Cs4Co3NiF12 (I4/mmm)

The starting structure is that of K4MgCu3F12 (Im-3m), with Cu replaced by Co, K replaced by Cs, and Mg replaced by Ni.

Method
VASP relaxed the atoms and the lattice in PBE+U, with PBE PAW potentials (F, Co, Ni_pv, Cs_sv), a 520 eV cutoff, Gaussian smearing of 0.05 eV, U = 3.32 eV on Co d, U = 6.2 eV on Ni d and 4×4×4 k-points along the computed cell's own vectors. r2SCAN was run once at that geometry, with no U, from the same starting spins. The spins are collinear and spin–orbit coupling is left out, so no moment has an orbital part. An atom's moment is the part within a sphere round it, so the atoms' moments needn't add up to the cell's. In a test, such moments on V to Ni lay typically 0.2 to 0.4 μB from measured ordered moments. In a test, a search of spin orders like the one below ended with antiparallel spins for three in four known antiferromagnets, and with parallel ones for seven in eight ferromagnets.

Computing times, on virtual CPUs of a shared Intel Xeon server
Method | k-points | Work | Runs | Total CPU time
PBE+U (VASP) | 4×4×4 | 1 cell of 20 atoms, relaxed | 20 | 30 h
r2SCAN (VASP) | 4×4×4 | 1 cell of 20 atoms, fixed geometry | 1 | 24 h
A total includes any relaxation, mostly from another method's geometry, and further runs for band edges, spin states, other properties or references, whose cells and meshes can differ.

To within 0.02 Å, the relaxed crystal has the higher symmetry Im-3m. In a test of crystals so near a higher symmetry, about one in twenty had stopped over 1 meV per atom short of its minimum. The PBE+U formation energy is against the pure elements, each relaxed by the same method but with no U on Co or Ni. It includes the fitted corrections of Wang et al. (2021) that the Materials Project uses: −0.462 eV for each F, −1.638 eV for each Co and −2.541 eV for each Ni. In a test on known compounds, such values lay typically 0.05 eV per atom from measured enthalpies, and over 0.18 in one case of ten. It doesn't show whether the crystal is stable against other compounds.

Structure
The crystal is tetragonal (I4/mmm). Its 20-atom cell in JSON:
{"lattice_angstrom": [[-4.2701, 4.2781, 4.2701], [4.2701, -4.2781, 4.2701], [4.2701, 4.2781, -4.2701]], "species": ["F", "F", "F", "F", "F", "F", "F", "F", "F", "F", "F", "F", "Co", "Co", "Co", "Ni", "Cs", "Cs", "Cs", "Cs"], "fractional": [[0.2482, 0.4993, 0.7493], [0.2463, 0.2474, 0.9993], [0.9982, 0.7512, 0.7512], [0.9982, 0.2474, 0.2474], [0.246, 0.9993, 0.2471], [0.7501, 0.7512, 0.9993], [0.7504, 0.9993, 0.7515], [0.7482, 0.4993, 0.2493], [0.4982, 0.7494, 0.2493], [0.4982, 0.2492, 0.7492], [0.7481, 0.2492, 0.4993], [0.2482, 0.7494, 0.4993], [0.4982, 0.4993, 0.9993], [0.9982, 0.4993, 0.4993], [0.4982, 0.9993, 0.4993], [0.9982, 0.9993, 0.9993], [0.4982, 0.4993, 0.4993], [0.9982, 0.4993, 0.9993], [0.4982, 0.9993, 0.9993], [0.9982, 0.9993, 0.4993]]}

Spin moments in μB, in the same order of atoms:
PBE+U: 0.04 0.00 0.00 0.00 −0.04 0.00 −0.04 0.04 0.00 0.00 0.00 0.00 2.80 2.80 −2.79 −1.84 0.00 0.00 0.00 0.00
r2SCAN: 0.05 0.00 0.00 0.00 −0.05 0.00 −0.05 0.05 0.00 0.00 0.00 0.00 2.76 2.76 −2.76 −1.76 0.00 0.00 0.00 0.00

Results
Net spin moment of the 20-atom cell: PBE+U gives 1.00 μB, r2SCAN gives 1.00 μB
Formation energy: PBE+U gives −2.586 eV/atom
Volume: PBE+U gives 15.60 Å³ per atom

In PBE+U the state given has antiparallel spins that don't cancel, and a gap at the computed k-points. Its spins started with sizes of 4 μB on Co and 3 μB on Ni. The crystal was first relaxed from a start with parallel spins, and two other patterns of signs were then tried at that geometry. The lower lay 400 meV per atom of Co or Ni below the first state, so it was relaxed in its turn and was taken further. The first had parallel spins, with a net moment of 11.00 μB for this cell. An order that wasn't tried may lie lower. While the symmetry was kept, the lowest of these states had partly filled d levels and no gap. So it was relaxed again with no symmetry, which lets the d orbitals fill otherwise. That lowered it by 65 meV per atom, and gave the structure and values here. The orders weren't compared again. Any distortions of under 0.02 Å were then averaged out. The crystal started in the space group Im-3m and ended in I4/mmm. That change may belong to this one state at 0 K, and need not be seen in a sample.